Pt5Co2Sn (I4/mmm)

This crystal was modelled from Ni5Cu2Sn (I4/mmm) by replacing Cu by Co, then replacing Ni by Pt.

How was it computed?
We optimised the atoms and lattice with plane-wave r2SCAN in our DFT code, keeping the symmetry. For comparison we relaxed it with the hybrid HSE06 (our DFT code) and PBEsol (our DFT code).

Computing times, on virtual CPUs of a shared AMD EPYC server
Method | k-points | One run
r2SCAN (our DFT code) | 11×11×11 | 2.3 min on 2 CPUs
PBEsol (our DFT code) | 11×11×11 | 2.1 min on 1 CPU
MS-B86bl (VASP) | 11×11×11 | not given
r2SCAN (our DFT code, second run) | 11×11×11 | 82 s on 2 CPUs
HSE06 (our DFT code) | 9×9×9 | 78 s on 16 CPUs
PBEsol+DMFT (w2dynamics) | 10×10×10 | not given
One run is the wall time to compute the 8-atom cell from scratch, at fixed geometry with those k-points, plus any analysis of its bands, orbitals and charges, which differs between methods. DMFT's k-points and times are for primitive cells, which can have fewer atoms, and one run covers its bands and all the iterations of its loop.

r2SCAN tends to overstate a metal's moments. HSE06 tends to make a metal's bands too wide and its moments too large, so a GGA is often nearer to measurement. The density of states is a broadened average over interpolated bands, and can be 20% or more from the value at the Fermi level itself. Bulk Pt5Co2Sn was computed with parallel spins. At its relaxed geometry under PBEsol, the lower of two antiparallel starts ends within 15 meV per magnetic atom, so the true order is left open.

Where are the atoms?
The crystal is tetragonal (I4/mmm). Its primitive cell in extended XYZ format, in Å:
8
Lattice="-3.9248 0 0 0 3.9248 0 1.9624 -1.9624 -7.7351" pbc="T T T"
Pt 0 0 0
Pt -1.962 0 -5.623
Pt 0 1.962 -2.113
Pt 0 1.962 -5.623
Pt -1.962 0 -2.113
Co -1.962 1.962 -3.884
Co 0 0 -3.851
Sn -1.962 1.962 0

What is known of its stability?
At 0 K, PBEsol finds no imaginary vibration at the zone centre.

What does the calculation predict?
Property | r2SCAN | HSE06 | PBEsol
Formation energy (eV/atom) | −0.239 | −0.515 | −0.195
Spin moment per atom (μB) | 0.63 | 0.62 | 0.57
Volume per atom (Å³) | 14.89 | 15.16 | 14.53
Bulk modulus (GPa) | 211 | n/a | 235
Density of states at E_F (states/eV per atom) | 0.65 | 0.30 | 0.87
Shear modulus (GPa) | 61 | n/a | 75

It has no band gap in r2SCAN, and the states at the Fermi level are mainly Co d and Pt d. It has none in HSE06 either. The hybrid HISS in our DFT code has no result, as its relaxation didn't settle in 14 steps. Dynamical mean-field theory (PBEsol+DMFT in w2dynamics; U = 7.3 eV and J = 0.88 eV on Co d) describes the paramagnet at 600 K. Such results depend on U and J. The paramagnet is a metal whose quasiparticles are damped, so its mass enhancement is rough. It has a mass enhancement of 3.8 and unscreened d moments of up to 1.6 μB.